Relaxed structures: LuVO4

The amount of P in LuVO4 was varied, by putting it in place of one O atom in cells of 36 and 12 atoms. In each cell the atoms and the lattice relaxed.

P substituting for O in LuVO4 (I41/amd), 4.17% P, spin-polarized, relaxed in HSE06:
36
Lattice="-7.0344 0 0 0 -7.2218 -0.0069 -3.5172 -3.6015 9.3902" pbc="T T T"
Lu 0 -0.033 0
V -3.517 -3.26 0.158
O -4.849 -7.405 0.523
O -2.186 -7.405 0.523
O -4.847 -3.338 1.186
O -2.187 -3.338 1.186
V -3.517 -7.22 1.566
Lu -7.034 -3.584 1.57
O -7.034 -5.892 2.012
O -7.034 -1.313 2.054
O -3.517 -5.865 2.619
O -3.517 -1.257 2.729
V -7.034 -7.205 3.095
Lu -3.517 -3.572 3.169
O -8.339 -3.604 3.575
O -5.73 -3.604 3.575
O -8.333 -7.206 4.197
O -5.736 -7.206 4.197
V -7.034 -3.597 4.647
Lu -3.517 -7.208 4.672
O -3.517 -4.925 5.161
O -3.517 -2.299 5.183
O -7.034 -4.963 5.672
O -7.034 -2.306 5.73
Lu -7.034 -7.203 6.189
V -3.517 -3.621 6.248
O -9.253 -7.236 6.715
O -4.816 -7.236 6.715
O -9.249 -3.634 7.34
O -4.82 -3.634 7.34
Lu -7.034 -3.898 7.649
V -3.517 -7.232 7.814
O -7.034 -5.899 8.112
P -7.034 -8.742 8.604
O -3.517 -8.538 8.913
O -3.517 -5.908 8.879

P substituting for O in LuVO4 (I41/amd), 4.17% P, spin-polarized, relaxed in PBEsol:
36
Lattice="-7.0093 0 0 0 -7.1536 -0.0136 -3.5046 -3.5587 9.3373" pbc="T T T"
V -3.505 -3.21 0.153
O -4.848 -0.196 0.505
O -2.162 -0.196 0.505
O -4.847 -3.287 1.19
O -2.162 -3.287 1.19
V -3.505 -7.13 1.536
Lu -7.009 -3.549 1.557
O -7.009 -5.809 1.988
O -7.009 -1.315 2.022
O -3.505 -5.781 2.624
O -3.505 -1.247 2.713
V -7.009 -7.135 3.073
Lu -3.505 -3.528 3.141
O -8.324 -3.557 3.546
O -5.695 -3.557 3.546
O -8.317 -7.147 4.181
O -5.702 -7.147 4.181
Lu -3.505 -7.131 4.635
V -7.009 -3.553 4.619
O -3.505 -4.89 5.12
O -3.505 -2.244 5.132
O -7.009 -4.94 5.626
O -7.009 -2.267 5.743
Lu -7.009 -7.158 6.157
V -3.505 -3.572 6.208
O -9.204 -7.176 6.664
O -4.815 -7.176 6.664
O -9.202 -3.581 7.308
O -4.816 -3.581 7.308
Lu -7.009 -3.845 7.584
V -3.505 -7.164 7.766
O -7.009 -5.846 8.015
P -7.009 -8.692 8.632
O -3.505 -5.825 8.833
O -3.505 -8.474 8.879
Lu -3.505 -3.593 9.331

P substituting for O in LuVO4 (I41/amd), 4.17% P, spin-polarized, relaxed in r2SCAN:
36
Lattice="-7.0176 0 0 0 -7.1772 -0.0122 -3.5088 -3.5724 9.4009" pbc="T T T"
V -3.509 -3.22 0.158
O -4.85 -0.207 0.523
O -2.167 -0.207 0.523
O -4.849 -3.295 1.195
O -2.169 -3.295 1.195
V -3.509 -7.166 1.555
Lu -7.018 -3.562 1.569
O -7.018 -5.835 2.003
O -7.018 -1.318 2.05
O -3.509 -5.804 2.627
O -3.509 -1.251 2.739
V -7.018 -7.158 3.095
Lu -3.509 -3.541 3.165
O -8.33 -3.577 3.573
O -5.705 -3.577 3.573
O -8.323 -7.163 4.206
O -5.712 -7.163 4.206
V -7.018 -3.568 4.649
Lu -3.509 -7.157 4.67
O -3.509 -4.903 5.157
O -3.509 -2.26 5.178
O -7.018 -4.947 5.671
O -7.018 -2.275 5.757
Lu -7.018 -7.171 6.195
V -3.509 -3.591 6.252
O -9.219 -7.193 6.712
O -4.816 -7.193 6.712
O -9.217 -3.603 7.353
O -4.818 -3.603 7.353
Lu -7.018 -3.859 7.639
V -3.509 -7.187 7.818
O -7.018 -5.857 8.092
P -7.018 -8.702 8.658
O -3.509 -8.501 8.927
O -3.509 -5.854 8.892
Lu -3.509 -3.61 9.398

P substituting for O in LuVO4 (I41/amd), 12.5% P, spin-polarized, relaxed in HSE06:
12
Lattice="-3.4528 4.0765 3.1914 3.4528 -4.0133 3.1093 3.4528 4.0133 -3.1093" pbc="T T T"
P 3.453 2.457 -1.022
Lu 0 0.414 0.014
O 2.14 -0.165 0.437
O 4.765 -0.165 0.437
O 2.147 4.288 1.203
V 3.453 -0.115 1.548
Lu 0 3.728 1.62
O 0 1.546 2.009
O 3.453 1.186 2.518
O 3.453 -1.426 2.711
V 0 0.299 3.24
O 1.306 0.275 4.312

P substituting for O in LuVO4 (I41/amd), 12.5% P, spin-polarized, relaxed in PBEsol:
12
Lattice="-3.428 3.9843 3.1523 3.428 -3.964 3.1238 3.428 3.964 -3.1238" pbc="T T T"
P 3.428 2.384 -1.046
O 2.107 -0.185 0.439
O 4.749 -0.185 0.439
O 2.111 4.212 1.182
V 3.428 -0.102 1.555
Lu 0 3.646 1.597
O 0 1.503 1.96
O 3.428 1.239 2.508
O 3.428 -1.421 2.72
Lu 3.428 -3.595 3.117
V 0 0.276 3.219
O 1.317 0.248 4.306

P substituting for O in LuVO4 (I41/amd), 12.5% P, spin-polarized, relaxed in r2SCAN:
12
Lattice="-3.4397 4.0155 3.1822 3.4397 -3.9802 3.1348 3.4397 3.9802 -3.1348" pbc="T T T"
P 3.44 2.407 -1.032
Lu 0 0.378 0.004
O 2.121 -0.186 0.438
O 4.758 -0.186 0.438
O 2.124 4.244 1.197
V 3.44 -0.107 1.557
Lu 0 3.672 1.613
O 0 1.518 1.986
O 3.44 1.229 2.51
O 3.44 -1.421 2.732
V 0 0.287 3.248
O 1.316 0.264 4.332
